Relaxed structures: Zn2TeSe

One point defect at a time was put into Zn2TeSe: Te vacancy; Zn-on-Te antisite. The perfect cell has 32 atoms. Its lattice was held, and the atoms relaxed.

A neutral Zn-on-Te antisite in Zn2TeSe (P-4m2), 32-atom cell, relaxed in PBEsol:
{"group": "I-42m", "cell": {"a": 11.729, "c": 11.661}, "sites": [["Se", "16j", 0.0022, 0.2519, 0.7361], ["Te", "2b", 0, 0, 0.5], ["Te", "4c", 0, 0.5, 0], ["Te", "8i", 0.2236, 0.2236, 0.006], ["Zn", "2a", 0, 0, 0], ["Zn", "8i", 0.0923, 0.0923, 0.1657], ["Zn", "8i", 0.1375, 0.1375, 0.6194], ["Zn", "16j", 0.1214, 0.3668, 0.8687]]}
